Computed properties of MgSiO3 (Cm)

The starting structure is that of Ga2O3 (C2/m), with Ga replaced by equal parts of Mg and Si in one ordered arrangement.

How was it computed?
VASP relaxed the cell in PBEsol, with PBE PAW potentials (O, Mg, Si), a 520 eV cutoff, Gaussian smearing of 0.02 eV. That geometry also served for the hybrid HSE06@PBE (GPAW) and LAK (VASP). A copy was also relaxed with the machine-learned potential SevenNet-l3i5+D3(BJ).

Computing times, on virtual CPUs of a shared server
Method | k-points | One run
PBEsol (VASP) | 10×5×10 | not given
LAK (VASP) | 10×5×10 | not given
HSE06@PBE (GPAW) | 5×3×5 | 12 min on 4 CPUs
SevenNet-l3i5+D3(BJ) | n/a | 1.1 s on 1 CPU
One run is the wall time to compute the 10-atom cell from scratch, at fixed geometry with those k-points, plus any analysis of its bands, orbitals and charges, which differs between methods.

A machine-learned potential finds that this structure, once disturbed, distorts and gains at least 45 meV per atom.

What does the calculation predict?
Property | Method and value
Band gap (eV) | PBEsol gives 1.59, HSE06@PBE gives 3.61, LAK gives 2.49
Formation energy (eV/atom) | PBEsol gives −2.594, SevenNet-l3i5+D3(BJ) gives −2.560
Volume per atom (Å³) | PBEsol gives 9.91, SevenNet-l3i5+D3(BJ) gives 9.73
Harmonic-mean electron mass (m_e) | PBEsol gives 0.383

In PBEsol the gap is direct; the valence edge is mainly O p; the conduction edge is mainly O s and Si s.

What has been measured?
A sample of this composition has been made, with a cell that fits R-3 (Reynard et al., 1996).

What is known of its stability?
At 0 K, SevenNet-l3i5+D3(BJ) finds it unstable, with imaginary vibration at the zone centre (down to 48i cm⁻¹).

Where are the atoms?
The crystal is monoclinic (Cm). Its primitive cell in extended XYZ format, in Å:
10
Lattice="0 2.8126 0 -1.4579 0 5.8075 6.088 -1.4063 -0.0938" pbc="T T T"
O 5.489 0 1.355
O -0.973 1.406 4.248
O 1.411 0 3.049
O 3.358 1.406 2.185
O 2.593 1.406 5.356
O 1.622 0 0.795
Mg 3.291 0 4.025
Mg 0.129 0 4.619
Si 1.635 1.406 1.863
Si 4.596 1.406 1.073